Relaxed structures: Hf3Ti2MoN6

In Hf3Ti2MoN6, every Mo atom was replaced by Cr or W. Each began in the structure of Hf3Ti2MoN6, and the atoms and the lattice relaxed within its symmetry.

Hf3Ti2MoN6 (Pm), relaxed in PBEsol (VASP):
{"group": "Pm", "cell": {"a": 5.393, "b": 3.098, "c": 7.508, "beta": 90.14}, "sites": [["Hf", "1a", 0.6691, 0, 0.6708], ["Hf", "1b", 0.1686, 0.5, 0.6734], ["Hf", "1b", 0.8345, 0.5, 0.317], ["Mo", "1a", 0.0142, 0, 0.9973], ["N", "1a", 0.0014, 0, 0.4966], ["N", "1a", 0.3469, 0, 0.8368], ["N", "1a", 0.6534, 0, 0.1571], ["N", "1b", 0.1797, 0.5, 0.1724], ["N", "1b", 0.5004, 0.5, 0.495], ["N", "1b", 0.8265, 0.5, 0.8418], ["Ti", "1a", 0.3311, 0, 0.3335], ["Ti", "1b", 0.4744, 0.5, 0.0084]]}
